Relaxed structures: SrCaAg

In SrCaAg, a fraction x of the Ag atoms was replaced by Mg. Every composition used one cell of 12 atoms with 4 of these sites, and the atoms and the lattice relaxed.

SrCaAg (P-1), relaxed in r2SCAN (VASP):
{"group": "P-1", "cell": {"a": 4.392, "b": 6.981, "c": 7.782, "alpha": 74.88, "beta": 73.64, "gamma": 71.67}, "sites": [["Ag", "2i", 0.3746, 0.5753, 0.6748], ["Ca", "2i", 0.3209, 0.2762, 0.0822], ["Sr", "2i", 0.0783, 0.203, 0.6399]]}

SrCaAg (P-1), relaxed in PBEsol (VASP):
{"group": "P-1", "cell": {"a": 4.36, "b": 6.763, "c": 7.673, "alpha": 74.82, "beta": 73.51, "gamma": 71.21}, "sites": [["Ag", "2i", 0.373, 0.5804, 0.6734], ["Ca", "2i", 0.3214, 0.2764, 0.0807], ["Sr", "2i", 0.0795, 0.1994, 0.6413]]}

Sr4Ca4MgAg3 (P1), relaxed in PBEsol (VASP):
12
Lattice="-6.2644 -2.3378 0.0035 -1.3455 2.3295 -7.1849 -0.0141 -9.3119 0.0045" pbc="T T T"
Ca -5.722 -6.828 -6.692
Ca -5.806 -2.495 -6.588
Ag -4.555 -4.658 -4.821
Sr -2.063 -6.888 -4.674
Mg -4.611 -0.01 -4.7
Sr -2.085 -2.426 -4.611
Sr -5.523 -6.858 -2.52
Ag -3.006 -9.303 -2.378
Ag -3.05 -4.672 -2.357
Sr -5.562 -2.467 -2.435
Ca -1.819 -6.929 -0.659
Ca -1.941 -2.387 -0.626

Sr2Ca2MgAg (P-1), relaxed in PBEsol (VASP):
{"group": "P-1", "cell": {"a": 6.756, "b": 7.688, "c": 9.574, "alpha": 69.72, "beta": 69.88, "gamma": 87.22}, "sites": [["Ag", "2i", 0.3557, 0.6698, 0.7257], ["Ca", "2i", 0.241, 0.0782, 0.5346], ["Ca", "2i", 0.2799, 0.9139, 0.9354], ["Mg", "2i", 0.1364, 0.3452, 0.7623], ["Sr", "2i", 0.2018, 0.3415, 0.1121], ["Sr", "2i", 0.3095, 0.6548, 0.375]]}

Sr4Ca4Mg3Ag (P1), relaxed in PBEsol (VASP):
12
Lattice="-6.4428 -2.3552 -0.0049 -1.3958 2.3518 -7.5013 0.0012 -9.4242 -0.0054" pbc="T T T"
Ca -5.873 -6.972 -6.96
Ca -6.121 -2.479 -7.041
Sr -2.083 -6.974 -4.971
Mg -4.769 -0.135 -5.022
Mg -4.713 -4.587 -4.934
Sr -2.013 -2.453 -4.779
Sr -5.663 -7.044 -2.648
Mg -2.98 -9.39 -2.497
Ag -3.236 -4.735 -2.526
Sr -5.735 -2.38 -2.412
Ca -1.852 -6.781 -0.648
Ca -1.984 -2.635 -0.631

SrCaMg (P-1), relaxed in r2SCAN (VASP):
{"group": "P-1", "cell": {"a": 4.267, "b": 7.188, "c": 8.721, "alpha": 77.34, "beta": 75.87, "gamma": 72.81}, "sites": [["Ca", "2i", 0.337, 0.2696, 0.0555], ["Mg", "2i", 0.373, 0.5897, 0.6647], ["Sr", "2i", 0.0904, 0.164, 0.6552]]}

SrCaMg (P-1), relaxed in PBEsol (VASP):
{"group": "P-1", "cell": {"a": 4.066, "b": 7.064, "c": 8.714, "alpha": 77.62, "beta": 76.55, "gamma": 73.28}, "sites": [["Ca", "2i", 0.3418, 0.2676, 0.0486], ["Mg", "2i", 0.3711, 0.5919, 0.666], ["Sr", "2i", 0.093, 0.1569, 0.6566]]}
